Crystal record: BaSr4La4 (I4/mmm)

BaSr4La4 was modelled from BaSr4Ca4 (I4/mmm) by replacing Ca by La.

Our DFT code relaxed the cell in PBEsol, with our DFT code's soft PAW datasets, plane waves to 420 eV, Gaussian smearing of 0.1 eV. A copy was also relaxed with the hybrid HSE12s (our DFT code) and the machine-learned potential SevenNet-l3i5.

Computing times, on virtual CPUs of a shared AMD EPYC server
Method | k-points | One run
PBEsol (our DFT code) | 5×5×5 | 43 s on 1 CPU
TM (VASP) | 5×5×5 | not given
HSE12s (our DFT code) | 5×5×5 | 88 s on 8 CPUs
SevenNet-l3i5 | n/a | under 1 s on 1 CPU
One run is the wall time to compute the 9-atom cell from scratch, at fixed geometry with those k-points, plus any analysis of its bands, orbitals and charges, which differs between methods.

HSE12s tends to make a metal's bands too wide and its moments too large, so a GGA is often nearer to measurement. HSE12s is a refit of the screened hybrid HSE06, with more exact exchange of half the range. The density of states is a broadened average over interpolated bands, and can be 20% or more from the value at the Fermi level itself.

data_BaSr4La4
_symmetry_space_group_name_H-M 'I4/mmm'
_symmetry_Int_Tables_number 139
_cell_length_a 11.749
_cell_length_b 11.749
_cell_length_c 5.527
_cell_angle_alpha 90
_cell_angle_beta 90
_cell_angle_gamma 90
loop_
_atom_site_label
_atom_site_fract_x
_atom_site_fract_y
_atom_site_fract_z
La1 0.335 0.335 0
Sr1 0 0.3261 0
Ba1 0 0 0

At 0 K, PBEsol finds no imaginary vibration at the zone centre. In PBEsol it is unstable against its elements.

Formation energy (eV/atom): PBEsol gives 0.185, SevenNet-l3i5 gives 0.153
Volume per atom (Å³): PBEsol gives 42.39, HSE12s gives 48.07, SevenNet-l3i5 gives 45.79
Bulk modulus (GPa): PBEsol gives 18, SevenNet-l3i5 gives 21
Density of states at E_F (states/eV per atom): PBEsol gives 1.68, HSE12s gives 1.75
Shear modulus (GPa): PBEsol gives 10, SevenNet-l3i5 gives 4
Debye temperature from elasticity (K): PBEsol gives 140, SevenNet-l3i5 gives 95
Highest phonon at Γ (cm⁻¹): PBEsol gives 107, SevenNet-l3i5 gives 85

It has no band gap in PBEsol, and the states at the Fermi level are mainly La d. It has none in HSE12s either. r2SCAN in the program VASP has no result, as it relaxes the crystal to another structure. The hybrid HSE06 in our DFT code has no result, as it relaxes the crystal to another structure.